Relaxed structures: Ba2SeTe

In Ba2SeTe, one Se atom in 8 was replaced by S or Cl. All runs used one cell of 32 atoms, in which the atoms and the lattice relaxed.

S substituting for Se in Ba2SeTe (Pmmn), 1 in 8, relaxed in r2SCAN:
{"group": "Fmm2", "cell": {"a": 13.744, "b": 19.261, "c": 19.396}, "sites": [["Ba", "8b", 0.25, 0.25, 0.0692], ["Ba", "8b", 0.25, 0.25, 0.3065], ["Ba", "8c", 0, 0.123, 0.929], ["Ba", "8c", 0, 0.1231, 0.6951], ["Ba", "8c", 0, 0.125, 0.1936], ["Ba", "8c", 0, 0.1251, 0.4308], ["Ba", "8d", 0.2466, 0, 0.8066], ["Ba", "8d", 0.25, 0, 0.0692], ["S", "4a", 0, 0, 0.8101], ["Se", "4a", 0, 0, 0.3107], ["Se", "8c", 0, 0.2495, 0.8107], ["Se", "16e", 0.2495, 0.1247, 0.6896], ["Te", "4a", 0, 0, 0.063], ["Te", "4a", 0, 0, 0.5634], ["Te", "8c", 0, 0.25, 0.0633], ["Te", "16e", 0.2497, 0.1249, 0.9366]]}

S substituting for Se in Ba2SeTe (Pmmn), 1 in 8, relaxed in PBEsol:
{"group": "Fmm2", "cell": {"a": 13.521, "b": 18.945, "c": 19.092}, "sites": [["Ba", "8b", 0.25, 0.25, 0.0693], ["Ba", "8b", 0.25, 0.25, 0.3066], ["Ba", "8c", 0, 0.1229, 0.9289], ["Ba", "8c", 0, 0.1231, 0.695], ["Ba", "8c", 0, 0.125, 0.1935], ["Ba", "8c", 0, 0.1251, 0.4307], ["Ba", "8d", 0.2465, 0, 0.8067], ["Ba", "8d", 0.25, 0, 0.0692], ["S", "4a", 0, 0, 0.8101], ["Se", "4a", 0, 0, 0.3108], ["Se", "8c", 0, 0.2495, 0.8108], ["Se", "16e", 0.2495, 0.1247, 0.6895], ["Te", "4a", 0, 0, 0.0627], ["Te", "4a", 0, 0, 0.563], ["Te", "8c", 0, 0.2499, 0.0629], ["Te", "16e", 0.2497, 0.1249, 0.937]]}

Cl substituting for Se in Ba2SeTe (Pmmn), 1 in 8, relaxed in r2SCAN:
{"group": "Fmm2", "cell": {"a": 13.739, "b": 19.287, "c": 19.357}, "sites": [["Ba", "8b", 0.25, 0.25, 0.0691], ["Ba", "8b", 0.25, 0.25, 0.3061], ["Ba", "8c", 0, 0.1251, 0.4313], ["Ba", "8c", 0, 0.1256, 0.1933], ["Ba", "8c", 0, 0.1276, 0.6919], ["Ba", "8c", 0, 0.1284, 0.9337], ["Ba", "8d", 0.2409, 0, 0.3061], ["Ba", "8d", 0.25, 0, 0.5689], ["Cl", "4a", 0, 0, 0.8104], ["Se", "4a", 0, 0, 0.3106], ["Se", "8c", 0, 0.2489, 0.811], ["Se", "16e", 0.2483, 0.1243, 0.6897], ["Te", "4a", 0, 0, 0.0621], ["Te", "4a", 0, 0, 0.5652], ["Te", "8c", 0, 0.2496, 0.5636], ["Te", "16e", 0.249, 0.1244, 0.9358]]}

Cl substituting for Se in Ba2SeTe (Pmmn), 1 in 8, relaxed in PBEsol:
{"group": "Fmm2", "cell": {"a": 13.515, "b": 18.964, "c": 19.047}, "sites": [["Ba", "8b", 0.25, 0.25, 0.0692], ["Ba", "8b", 0.25, 0.25, 0.3062], ["Ba", "8c", 0, 0.1252, 0.4312], ["Ba", "8c", 0, 0.1256, 0.1932], ["Ba", "8c", 0, 0.1273, 0.6921], ["Ba", "8c", 0, 0.128, 0.9333], ["Ba", "8d", 0.2414, 0, 0.3062], ["Ba", "8d", 0.25, 0, 0.0689], ["Cl", "4a", 0, 0, 0.8106], ["Se", "4a", 0, 0, 0.3107], ["Se", "8c", 0, 0.2489, 0.811], ["Se", "16e", 0.2484, 0.1244, 0.6896], ["Te", "4a", 0, 0, 0.0619], ["Te", "4a", 0, 0, 0.5647], ["Te", "8c", 0, 0.2496, 0.5633], ["Te", "16e", 0.2491, 0.1245, 0.9361]]}
